Tetragonal Zr5Nb3 from first principles

Zr5Nb3 was derived from Ta5Nb3 (P4/mmm) by replacing Ta by Zr.

Method
r2SCAN: meta-GGA DFT, gave the structure
HSE06: hybrid DFT, at the r2SCAN geometry
PBEsol: plane-wave DFT, relaxed for itself
PET-OMAD-S: machine-learned potential, relaxed for itself

Computing times, on virtual CPUs of a shared Intel Xeon server
Method | k-points | One run
r2SCAN | 12×12×3 | 87 s on 1 CPU
PBEsol | 12×12×3 | 64 s on 1 CPU
r2SCAN+D3(BJ)-ATM | 12×12×3 | 70 s on 1 CPU
HSE06 | 10×10×3 | 96 s on 8 CPUs
PET-OMAD-S | n/a | under 1 s on 1 CPU
PBEsol+DMFT (w2dynamics) | 10×10×2 | not given
One run is the wall time to compute the 8-atom cell from scratch, at fixed geometry with those k-points, plus any analysis of its bands, orbitals and charges, which differs between methods. DMFT's k-points and times are for primitive cells, which can have fewer atoms, and one run covers its bands and all the iterations of its loop.

A machine-learned potential finds that this structure, once disturbed, distorts and gains at least 12 meV per atom. HSE06 tends to make a metal's bands too wide and its moments too large, so a GGA is often nearer to measurement. The density of states is a broadened average over interpolated bands, and can be 20% or more from the value at the Fermi level itself.

Structure
Tetragonal, P4/mmm (No. 123), with a = 3.476 Å, c = 13.920 Å
Nb 1b (0, 0, 1/2), 2h (1/2, 1/2, 0.1214)
Zr 1a (0, 0, 0), 2g (0, 0, 0.2395), 2h (1/2, 1/2, 0.3839)

Properties
Formation energy (eV/atom): r2SCAN gives 0.125, PBEsol gives 0.089, PET-OMAD-S gives 0.081
Volume per atom (Å³): r2SCAN gives 21.02, PBEsol gives 20.14, PET-OMAD-S gives 20.15
Bulk modulus (GPa): PBEsol gives 114, PET-OMAD-S gives 90
Density of states at E_F (states/eV per atom): r2SCAN gives 1.69, HSE06 gives 1.45, PBEsol gives 1.75
Shear modulus (GPa): PBEsol gives 20, PET-OMAD-S gives 10
Debye temperature from elasticity (K): PBEsol gives 204, PET-OMAD-S gives 144
Highest phonon at Γ (cm⁻¹): PBEsol gives 182, PET-OMAD-S gives 179

It has no band gap in r2SCAN, and the states at the Fermi level are mainly Zr d and Nb d. It has none in HSE06 either. Dynamical mean-field theory (PBEsol+DMFT in w2dynamics; U = 3 eV and J = 0.48 eV on Nb d) describes the paramagnet at 600 K. Such results depend on U and J. The paramagnet is a Fermi liquid. It has a mass enhancement of 1.1 and no large unscreened d moment.

Stability
At 0 K, PBEsol finds no imaginary vibration at the zone centre. In r2SCAN it is unstable against its elements.